CoAl2Sn2 (C2/m)

This crystal was built from CoAl2Si2 (C2/m) by replacing Si by Sn.

r2SCAN: meta-GGA DFT (VASP), gave the structure
HSE06: hybrid DFT (VASP), at the r2SCAN geometry
PBEsol: plane-wave DFT (GPAW), relaxed for itself
MACE-MPA-0: machine-learned potential, relaxed for itself

Computing times, on virtual CPUs of a shared Intel Xeon server
Method | k-points | One run
r2SCAN (VASP) | 10×10×4 | not given
r2SCAN (GPAW) | 10×10×4 | 10 min on 8 CPUs
PBEsol (GPAW) | 10×10×4 | 3.1 min on 8 CPUs
mBEEF (VASP) | 10×10×4 | not given
SCAN (VASP) | 10×10×4 | not given
HSE06 (VASP) | 10×10×4 | not given
MACE-MPA-0 | n/a | under 1 s on 1 CPU
One run is the wall time to compute the 10-atom cell from scratch, at fixed geometry with those k-points, plus any analysis of its bands, orbitals and charges, which differs between methods. HSE06 (VASP) takes its exact exchange from every second k-point along each axis.

The properties listed below are for a state with no moment on Co. HSE06 tends to make a metal's bands too wide and its moments too large, so a GGA is often nearer to measurement. The density of states is a broadened average over interpolated bands, and can be 20% or more from the value at the Fermi level itself. A review of the runs doubts the formation energy from HSE06 (VASP), as the reference from which the result counts may be unsound.

The crystal is monoclinic (C2/m). Its primitive cell in extended XYZ format, in Å:
10
Lattice="4.5452 -1.9819 0.1373 4.5452 1.9819 0.1373 -0.7867 0 10.4788" pbc="T T T"
Al 0.046 0 7.509
Al 8.257 0 3.245
Al 2.656 0 8.636
Al 5.648 0 2.117
Sn 3.037 0 1.088
Sn 5.267 0 9.665
Sn 2.824 0 5.769
Sn 5.48 0 4.984
Co 1.639 0 3.297
Co 6.664 0 7.456

Property | Method and value
Formation energy (eV/atom) | r2SCAN gives 0.043, PBEsol gives −0.084, MACE-MPA-0 gives −0.045
Volume per atom (Å³) | r2SCAN gives 18.92, PBEsol gives 18.69, MACE-MPA-0 gives 19.11
Bulk modulus (GPa) | MACE-MPA-0 gives 74
Density of states at E_F (states/eV per atom) | r2SCAN gives 0.38, HSE06 gives 0.30, PBEsol gives 0.39

It has no band gap in r2SCAN. It has none in HSE06 either.

At 0 K, MACE-MPA-0 finds no imaginary vibration in a supercell of 40 atoms. In r2SCAN it is unstable against its elements.